Relaxed structures: Ge4SSe3

One point defect at a time was put into a sheet of Ge4SSe3: Ge vacancy (next to 2 S and 3 Se); Se vacancy (site 2 of 3). The perfect cell has 32 atoms. Its lattice was held, and the atoms relaxed.

A neutral Ge vacancy (next to 2 S and 3 Se) in a sheet of Ge4SSe3, 32-atom cell, relaxed in PBEsol (GPAW):
31
Lattice="7.7952 -8.0556 0 7.7952 8.0556 0 0 0 15.7961" pbc="T T F"
Se 5.788 0.767 6.549
Se 9.802 0.767 6.549
Se 1.949 0.927 6.56
Se 13.641 0.927 6.56
Ge 7.795 -5.314 6.705
S 5.824 -3.074 6.732
S 9.766 -3.074 6.732
Ge 7.795 -1.417 6.748
Ge 3.931 -1.333 6.746
Ge 11.659 -1.333 6.746
Ge 3.958 2.658 6.677
Ge 11.633 2.658 6.677
S 5.916 4.878 6.713
S 9.675 4.878 6.713
Ge 7.795 6.472 6.669
Ge 1.931 0.679 9.038
Ge 5.879 0.736 8.971
Ge 9.712 0.736 8.971
Ge 13.66 0.679 9.038
Ge 5.934 4.603 8.988
Ge 9.657 4.603 8.988
Ge 5.834 -3.31 9.063
Ge 9.756 -3.31 9.063
Se 7.795 -5.107 9.198
Se 3.967 2.903 9.202
Se 11.624 2.903 9.202
Se 7.795 6.943 9.172
Se 3.85 -1.13 9.284
Se 7.795 -1.121 9.254
Se 11.74 -1.13 9.284
Se 7.795 2.836 9.502

A neutral Se vacancy (site 2 of 3) in a sheet of Ge4SSe3, 32-atom cell, relaxed in PBEsol (GPAW):
31
Lattice="7.7952 -8.0556 0 7.7952 8.0556 0 0 0 15.7961" pbc="T T F"
Se 5.815 0.896 6.548
Se 9.753 0.898 6.546
Se 1.96 0.915 6.556
Se 13.608 0.919 6.55
Ge 7.781 -5.27 6.707
S 5.836 -3.136 6.75
S 9.735 -3.135 6.749
Ge 7.783 -1.458 6.744
Ge 3.906 2.713 6.733
Ge 11.656 2.719 6.732
Ge 7.781 2.76 6.728
Ge 3.829 -1.423 6.76
Ge 11.731 -1.424 6.756
S 5.925 5.018 6.826
S 9.642 5.017 6.826
Ge 7.778 6.793 6.774
Ge 1.482 0.344 8.91
Ge 14.061 0.354 8.908
Ge 5.815 0.682 9.024
Ge 9.749 0.686 9.022
Ge 5.799 -3.316 9.09
Ge 9.765 -3.322 9.089
Se 7.787 -5.189 9.183
Se 3.825 -1.103 9.21
Se 7.785 -1.105 9.204
Se 11.744 -1.1 9.207
Se 7.784 2.842 9.207
Se 3.934 2.917 9.227
Se 11.634 2.918 9.228
Ge 5.829 4.703 9.164
Ge 9.737 4.702 9.164
